Relaxed structures: SnO2

Biaxial strain was applied to SnO2 in the (001) plane. Positive strain is tensile. The atoms and the rest of the lattice relaxed, so that the only stress is the imposed one.

SnO2 (P42/mnm), -2% biaxial strain in the (001) plane, relaxed in PBE (VASP):
{"group": "P4_2/mnm", "cell": {"a": 4.736, "c": 3.29}, "sites": [["O", "4f", 0.1933, 0.1933, 0], ["Sn", "2b", 0, 0, 0.5]]}

SnO2 (P42/mnm), -1% biaxial strain in the (001) plane, relaxed in PBE (VASP):
{"group": "P4_2/mnm", "cell": {"a": 4.784, "c": 3.265}, "sites": [["O", "4f", 0.1935, 0.1935, 0], ["Sn", "2b", 0, 0, 0.5]]}

SnO2 (P42/mnm), +1% biaxial strain in the (001) plane, relaxed in PBE (VASP):
{"group": "P4_2/mnm", "cell": {"a": 4.881, "c": 3.221}, "sites": [["O", "4f", 0.1933, 0.1933, 0], ["Sn", "2b", 0, 0, 0.5]]}

SnO2 (P42/mnm), +2% biaxial strain in the (001) plane, relaxed in PBE (VASP):
{"group": "P4_2/mnm", "cell": {"a": 4.929, "c": 3.202}, "sites": [["O", "4f", 0.1929, 0.1929, 0], ["Sn", "2b", 0, 0, 0.5]]}

SnO2 (P42/mnm), +2% biaxial strain in the (001) plane, other dimensions held, relaxed in PBE (VASP):
{"group": "P4_2/mnm", "cell": {"a": 4.929, "c": 3.243}, "sites": [["O", "4f", 0.1924, 0.1924, 0], ["Sn", "2b", 0, 0, 0.5]]}
